Relaxed structures: HfPt2S2Se4

Sheets with different numbers of layers were taken from layered HfPt2S2Se4, stacked as in the bulk. Each sheet stands free in vacuum, and its atoms and in-plane lattice relaxed.

HfPt2S2Se4 (C2/m), relaxed in HSE06+D3 (VASP):
{"group": "C2/m", "cell": {"a": 13.811, "b": 3.66, "c": 8.193, "beta": 105.91}, "sites": [["Hf", "2c", 0, 0, 0.5], ["Pt", "4i", 0.1669, 0.5, 0.8253], ["S", "4i", 0.0151, 0.5, 0.2944], ["Se", "4i", 0.1525, 0, 0.023], ["Se", "4i", 0.1986, 0, 0.6354]]}

HfPt2S2Se4 (C2/m), relaxed in rVV10 (our DFT code):
{"group": "C2/m", "cell": {"a": 13.517, "b": 3.751, "c": 8.275, "beta": 103.47}, "sites": [["Hf", "2c", 0, 0, 0.5], ["Pt", "4i", 0.1672, 0.5, 0.8251], ["S", "4i", 0.02, 0.5, 0.2955], ["Se", "4i", 0.1469, 0, 0.0249], ["Se", "4i", 0.2033, 0, 0.6315]]}

A sheet of HfPt2S2Se4 (C2/m), 1 layer, relaxed in HSE06+D3 (VASP):
9
Lattice="9.3341 0.0038 0 -0.7153 3.5798 0 0 0 16.1865" pbc="T T F"
Se 4.945 0.988 6.528
S 1.432 2.147 6.687
Se 7.498 3.36 6.794
Pt 5.416 2.944 8.044
Hf 2.824 0.564 8.093
Pt 8.852 1.769 8.143
Se 6.769 1.353 9.393
S 3.502 2.561 9.499
Se 0.704 0.141 9.659

A sheet of HfPt2S2Se4 (C2/m), 1 layer, relaxed in rVV10 (our DFT code):
9
Lattice="9.5221 0.0047 0 -0.7294 3.6502 0 0 0 16.1865" pbc="T T F"
Se 5.025 1.004 6.48
S 1.475 2.193 6.667
Se 7.651 3.427 6.751
Pt 5.519 3.001 8.039
Hf 2.881 0.576 8.093
Pt 9.037 1.806 8.147
Se 6.904 1.38 9.435
S 3.559 2.609 9.519
Se 0.738 0.147 9.707

A sheet of HfPt2S2Se4 (C2/m), 1 layer, relaxed in r2SCAN+D3(BJ) (our DFT code):
9
Lattice="9.3718 0.0048 0 -0.7178 3.5923 0 0 0 16.1865" pbc="T T F"
Se 4.959 0.991 6.516
S 1.439 2.155 6.682
Se 7.531 3.373 6.782
Pt 5.439 2.955 8.042
Hf 2.836 0.567 8.093
Pt 8.887 1.776 8.145
Se 6.795 1.358 9.404
S 3.515 2.57 9.504
Se 0.713 0.142 9.671

A sheet of HfPt2S2Se4 (C2/m), 1 layer, relaxed in rev-vdW-DF2 (CP2K):
9
Lattice="9.3234 -0.0101 0 -0.7198 3.6024 0 0 0 16.1865" pbc="T T F"
Se 4.91 0.981 6.466
S 1.454 2.164 6.664
Se 7.499 3.372 6.757
Pt 5.377 2.948 8.032
Hf 2.82 0.564 8.093
Pt 8.867 1.772 8.154
Se 6.745 1.348 9.429
S 3.467 2.566 9.523
Se 0.731 0.146 9.721

A sheet of HfPt2S2Se4 (C2/m), 2 layers, relaxed in HSE06+D3 (VASP):
18
Lattice="9.331 0.0023 0 -0.7156 3.5814 0 0 0 21.9802" pbc="T T F"
Se 4.959 0.991 6.374
S 1.458 2.154 6.701
Se 7.475 3.356 6.694
Pt 5.385 2.938 7.941
Hf 2.975 0.594 8.03
Pt 8.831 1.765 8.052
Se 6.737 1.346 9.284
Se 0.739 0.148 9.506
S 3.531 2.568 9.496
Se 1.224 2.107 12.474
S 7.047 3.27 12.484
Se 4.557 0.91 12.696
Pt 2.463 0.492 13.929
Hf 8.319 1.662 13.95
Pt 5.193 2.9 14.039
S 0.504 0.101 15.279
Se 3.103 2.482 15.287
Se 6.335 1.266 15.606

A sheet of HfPt2S2Se4 (C2/m), 2 layers, relaxed in rVV10 (our DFT code):
18
Lattice="9.5406 0.0044 0 -0.7309 3.6579 0 0 0 21.9802" pbc="T T F"
Se 5.011 1.001 6.396
Se 7.597 3.42 6.75
S 1.466 2.195 6.82
Pt 5.445 2.99 8.029
Hf 3.05 0.609 8.123
Pt 8.985 1.795 8.163
Se 6.832 1.365 9.419
Se 0.754 0.151 9.633
S 3.56 2.613 9.637
Se 1.254 2.152 12.348
S 7.257 3.352 12.343
Se 4.716 0.942 12.562
Pt 2.563 0.512 13.817
Hf 8.498 1.698 13.858
Pt 5.372 2.975 13.952
S 0.541 0.108 15.16
Se 3.22 2.545 15.231
Se 6.537 1.306 15.584

A sheet of HfPt2S2Se4 (C2/m), 2 layers, relaxed in r2SCAN+D3(BJ) (our DFT code):
18
Lattice="9.3718 0.0031 0 -0.7185 3.5956 0 0 0 21.9802" pbc="T T F"
Se 4.947 0.988 6.416
Se 7.483 3.365 6.741
S 1.441 2.158 6.768
Pt 5.379 2.944 7.997
Hf 2.973 0.594 8.09
Pt 8.839 1.766 8.117
Se 6.735 1.346 9.354
Se 0.725 0.145 9.575
S 3.522 2.573 9.568
Se 1.247 2.119 12.406
S 7.103 3.289 12.412
Se 4.608 0.921 12.626
Pt 2.504 0.5 13.863
Hf 8.371 1.673 13.89
Pt 5.246 2.918 13.983
S 0.531 0.106 15.212
Se 3.142 2.497 15.239
Se 6.396 1.278 15.565

A sheet of HfPt2S2Se4 (C2/m), 2 layers, relaxed in rev-vdW-DF2 (CP2K):
18
Lattice="9.3571 -0.008 0 -0.7216 3.6113 0 0 0 21.9802" pbc="T T F"
Se 4.923 0.984 6.38
Se 7.467 3.37 6.748
S 1.473 2.172 6.838
Pt 5.323 2.941 8.021
Hf 3.039 0.607 8.137
Pt 8.837 1.766 8.159
Se 6.7 1.339 9.409
Se 0.767 0.153 9.626
S 3.502 2.578 9.656
S 7.099 3.296 12.324
Se 1.199 2.117 12.354
Se 4.623 0.924 12.571
Pt 2.486 0.497 13.821
Hf 8.283 1.655 13.844
Pt 5.278 2.932 13.96
S 0.492 0.098 15.142
Se 3.135 2.504 15.232
Se 6.399 1.279 15.6
